Monoclinic Ga2Al5 from first principles

This crystal was modelled from In2Al5 (C2/m; itself made from Al by substitution) by replacing In by Ga.

Method
VASP relaxed the cell in LDA, with PBE PAW potentials (Al, Ga_d), a 450 eV cutoff, Gaussian smearing of 0.1 eV. A copy was also relaxed with the machine-learned potential PET-OMAD-S.

Computing times, on virtual CPUs of a shared server
Method | k-points | One run
LDA (VASP) | 14×14×4 | 5.5 min on 1 CPU
PET-OMAD-S | n/a | under 1 s on 1 CPU
One run is the wall time to compute the 7-atom cell from scratch, at fixed geometry with those k-points, plus any analysis of its bands, orbitals and charges, which differs between methods.

The cell's proportions changed by 23% as it relaxed. The density of states is a broadened average over interpolated bands, and can be 20% or more from the value at the Fermi level itself.

Properties
Method | Formation energy (eV/atom) | Volume per atom (Å³) | Bulk modulus (GPa) | Density of states at E_F (states/eV per atom)
LDA | 0.013 | 16.13 | n/a | 0.37
PET-OMAD-S | 0.013 | 16.44 | 74 | n/a

It has no band gap in LDA.

Stability
At 0 K, PET-OMAD-S finds no imaginary vibration in a supercell of 56 atoms.

Structure
The crystal is monoclinic (C2/m). Its primitive cell in extended XYZ format, in Å:
7
Lattice="-1.3885 -0.4641 4.721 1.3885 -0.4641 4.721 0 8.6356 -0.236" pbc="T T T"
Al 0 4.803 7.297
Al 0 3.854 4.603
Al 0 2.904 1.909
Al 0 1.002 8.656
Al 0 6.706 0.55
Ga 0 0.047 6.019
Ga 0 7.66 3.187